Relaxed structures: WB2

Films of WB2 with (11-20) faces were cut to different thicknesses. Each has the bulk's composition, and bare surfaces. The in-plane lattice was held at the bulk's, and all atoms relaxed.

The (11-20) surface of WB2 (R-3m), 4.5 Å film, relaxed in r2SCAN:
18
Lattice="7.1994 -0.0027 0 -1.2551 5.0571 0 0 0 15.9984" pbc="T T F"
B 6.968 0.835 6.441
B -1.024 4.219 6.441
B 2.883 1.705 6.664
W 5.036 2.219 6.679
W 0.908 2.835 6.679
B 3.061 3.35 6.664
W 1.506 0.395 7.999
B 3.722 0.877 7.999
B 6.768 1.628 7.999
B -0.824 3.426 7.999
B 2.223 4.177 7.999
W 4.439 4.659 7.999
B 2.883 1.705 9.335
W 5.036 2.219 9.32
W 0.908 2.835 9.32
B 3.061 3.35 9.335
B 6.968 0.835 9.557
B -1.024 4.219 9.557

The (11-20) surface of WB2 (R-3m), 4.5 Å film, relaxed in PBEsol:
18
Lattice="7.1868 0 0 -1.251 5.0405 0 0 0 15.9984" pbc="T T F"
B 6.958 0.838 6.447
B -1.022 4.203 6.447
B 2.874 1.698 6.671
W 5.03 2.211 6.681
W 0.906 2.829 6.681
B 3.062 3.343 6.671
W 1.504 0.394 7.999
B 3.719 0.876 7.999
B 6.757 1.626 7.999
B -0.821 3.414 7.999
B 2.217 4.164 7.999
W 4.432 4.646 7.999
B 2.874 1.698 9.327
W 5.03 2.211 9.317
W 0.906 2.829 9.317
B 3.062 3.343 9.327
B 6.958 0.838 9.552
B -1.022 4.203 9.552

The (11-20) surface of WB2 (R-3m), 6.0 Å film, relaxed in r2SCAN:
24
Lattice="7.1994 -0.0027 0 -1.2551 5.0571 0 0 0 17.4976" pbc="T T F"
B 6.951 0.831 6.415
B -1.007 4.223 6.415
B 2.885 1.706 6.665
W 5.043 2.204 6.695
W 0.902 2.85 6.695
B 3.059 3.348 6.665
W 1.534 0.407 7.95
B 3.709 0.893 7.959
B 6.777 1.653 7.995
B -0.833 3.401 7.995
B 2.235 4.161 7.959
W 4.41 4.647 7.95
B -0.205 0.873 9.503
B 2.862 1.633 9.538
W 5.038 2.119 9.547
W 0.906 2.936 9.547
B 3.082 3.422 9.538
B 6.15 4.182 9.503
W 1.529 0.322 10.803
B 3.686 0.82 10.833
B 2.258 4.235 10.833
W 4.415 4.733 10.803
B -0.379 1.694 11.082
B 6.324 3.36 11.082

The (11-20) surface of WB2 (R-3m), 6.0 Å film, relaxed in PBEsol:
24
Lattice="7.1868 0 0 -1.251 5.0405 0 0 0 17.4976" pbc="T T F"
B 6.941 0.833 6.422
B -1.005 4.207 6.422
B 2.877 1.699 6.673
W 5.035 2.198 6.699
W 0.901 2.842 6.699
B 3.059 3.342 6.673
W 1.531 0.405 7.955
B 3.707 0.893 7.97
B 6.765 1.651 7.995
B -0.829 3.39 7.995
B 2.229 4.147 7.97
W 4.405 4.636 7.955
B -0.204 0.87 9.503
B 2.855 1.627 9.527
W 5.03 2.115 9.542
W 0.906 2.925 9.542
B 3.081 3.414 9.527
B 6.139 4.171 9.503
W 1.526 0.322 10.798
B 3.685 0.822 10.825
B 2.251 4.219 10.825
W 4.41 4.719 10.798
B -0.38 1.687 11.075
B 6.315 3.353 11.075

The (11-20) surface of WB2 (R-3m), 7.5 Å film, relaxed in r2SCAN:
30
Lattice="7.1994 -0.0027 0 -1.2551 5.0571 0 0 0 18.9968" pbc="T T F"
B 6.962 0.826 6.405
B -1.018 4.229 6.405
W 5.041 2.213 6.649
W 0.903 2.841 6.649
B 2.879 1.7 6.653
B 3.065 3.354 6.653
W 1.531 0.396 7.98
B 3.711 0.896 7.975
B 6.771 1.659 7.979
B -0.827 3.396 7.979
B 2.233 4.158 7.975
W 4.413 4.658 7.98
B -0.186 0.852 9.498
B 2.877 1.608 9.498
W 5.027 2.15 9.498
W 0.917 2.904 9.498
B 3.067 3.446 9.498
B 6.131 4.203 9.498
W 1.531 0.396 11.017
B 3.711 0.896 11.022
B 6.771 1.659 11.018
B -0.827 3.396 11.018
B 2.233 4.158 11.022
W 4.413 4.658 11.017
B 2.879 1.7 12.344
W 5.041 2.213 12.347
W 0.903 2.841 12.347
B 3.065 3.354 12.344
B 6.962 0.826 12.592
B -1.018 4.229 12.592

The (11-20) surface of WB2 (R-3m), 7.5 Å film, relaxed in PBEsol:
30
Lattice="7.1868 0 0 -1.251 5.0405 0 0 0 18.9968" pbc="T T F"
B 6.952 0.828 6.417
B -1.016 4.213 6.417
B 2.871 1.694 6.667
W 5.036 2.207 6.656
W 0.9 2.834 6.656
B 3.065 3.347 6.667
W 1.529 0.395 7.983
B 3.708 0.896 7.986
B 6.758 1.656 7.983
B -0.822 3.385 7.983
B 2.228 4.145 7.986
W 4.407 4.646 7.983
B -0.185 0.85 9.498
B 2.87 1.604 9.498
W 5.018 2.144 9.498
W 0.918 2.896 9.498
B 3.066 3.436 9.498
B 6.121 4.191 9.498
W 1.529 0.395 11.014
B 3.708 0.896 11.01
B 6.758 1.656 11.014
B -0.822 3.385 11.014
B 2.228 4.145 11.01
W 4.407 4.646 11.014
B 2.871 1.694 12.33
W 5.036 2.207 12.34
W 0.9 2.834 12.34
B 3.065 3.347 12.33
B 6.952 0.828 12.58
B -1.016 4.213 12.58

The (11-20) surface of WB2 (R-3m), 9.0 Å film, relaxed in r2SCAN:
36
Lattice="7.1994 -0.0027 0 -1.2551 5.0571 0 0 0 20.4961" pbc="T T F"
B 6.953 0.833 6.401
B -1.009 4.222 6.401
B 2.892 1.701 6.657
W 5.041 2.207 6.656
W 0.903 2.848 6.656
B 3.052 3.354 6.657
W 1.528 0.393 7.943
W 4.416 4.661 7.943
B 3.714 0.896 7.981
B 6.775 1.659 7.978
B -0.83 3.395 7.978
B 2.23 4.158 7.981
B -0.186 0.849 9.49
B 2.881 1.608 9.499
W 5.017 2.134 9.501
W 0.927 2.92 9.501
B 3.063 3.446 9.499
B 6.131 4.205 9.49
W 1.554 0.392 10.995
B 3.691 0.917 10.997
B 6.758 1.676 11.006
B -0.814 3.378 11.006
B 2.253 4.137 10.997
W 4.39 4.663 10.995
B -0.203 0.867 12.518
B 2.858 1.629 12.515
B 3.087 3.425 12.515
B 6.147 4.188 12.518
W 5.044 2.133 12.553
W 0.9 2.922 12.553
W 1.531 0.319 13.84
B 3.68 0.825 13.839
B 2.264 4.229 13.839
W 4.413 4.735 13.84
B -0.382 1.693 14.095
B 6.326 3.361 14.095

The (11-20) surface of WB2 (R-3m), 9.0 Å film, relaxed in PBEsol:
36
Lattice="7.1868 0 0 -1.251 5.0405 0 0 0 20.4961" pbc="T T F"
B 6.944 0.835 6.415
B -1.008 4.206 6.415
B 2.881 1.694 6.673
W 5.034 2.201 6.667
W 0.902 2.839 6.667
B 3.055 3.347 6.673
W 1.525 0.392 7.952
B 3.71 0.895 7.994
B 6.761 1.656 7.984
B -0.825 3.385 7.984
B 2.225 4.145 7.994
W 4.411 4.648 7.952
B -0.185 0.847 9.492
B 2.873 1.604 9.501
W 5.009 2.13 9.504
W 0.927 2.911 9.504
B 3.063 3.436 9.501
B 6.121 4.193 9.492
W 1.552 0.391 10.992
B 3.689 0.916 10.995
B 6.746 1.673 11.004
B -0.81 3.367 11.004
B 2.247 4.124 10.995
W 4.384 4.65 10.992
B -0.2 0.864 12.512
B 2.851 1.625 12.502
W 5.036 2.128 12.545
W 0.9 2.913 12.545
B 3.085 3.415 12.502
B 6.136 4.176 12.512
W 1.527 0.319 13.83
B 3.68 0.826 13.823
B 2.256 4.214 13.823
W 4.409 4.722 13.83
B -0.383 1.685 14.081
B 6.319 3.355 14.081
